Relaxed structures: RuIr

One point defect at a time was put into RuIr: Ru vacancy; Ir vacancy; Ru-on-Ir antisite. The perfect cell has 32 atoms. Its lattice was held, and the atoms relaxed.

A neutral Ru vacancy in RuIr (P4/mmm), 32-atom cell, relaxed in PBE (VASP):
{"group": "I4/mmm", "cell": {"a": 10.842, "c": 7.692}, "sites": [["Ir", "16k", 0.1249, 0.3751, 0.25], ["Ir", "16m", 0.1246, 0.1246, 0.2495], ["Ru", "2b", 0, 0, 0.5], ["Ru", "4c", 0, 0.5, 0], ["Ru", "8h", 0.2492, 0.2492, 0.5], ["Ru", "8i", 0, 0.2484, 0], ["Ru", "8j", 0, 0.2504, 0.5]]}

A neutral Ir vacancy in RuIr (P4/mmm), 32-atom cell, relaxed in PBE (VASP):
{"group": "I4/mmm", "cell": {"a": 10.842, "c": 7.692}, "sites": [["Ir", "2b", 0, 0, 0.5], ["Ir", "4c", 0, 0.5, 0], ["Ir", "8h", 0.2489, 0.2489, 0.5], ["Ir", "8i", 0, 0.2493, 0], ["Ir", "8j", 0, 0.2508, 0.5], ["Ru", "16k", 0.1247, 0.3753, 0.25], ["Ru", "16m", 0.1236, 0.1236, 0.2464]]}

A neutral Ru-on-Ir antisite in RuIr (P4/mmm), 32-atom cell, relaxed in PBE (VASP):
{"group": "I4/mmm", "cell": {"a": 10.842, "c": 7.692}, "sites": [["Ir", "2b", 0, 0, 0.5], ["Ir", "4c", 0, 0.5, 0], ["Ir", "8h", 0.2497, 0.2497, 0], ["Ir", "8i", 0, 0.2494, 0], ["Ir", "8j", 0, 0.2501, 0.5], ["Ru", "2a", 0, 0, 0], ["Ru", "16k", 0.125, 0.375, 0.25], ["Ru", "16m", 0.1246, 0.1246, 0.2489]]}
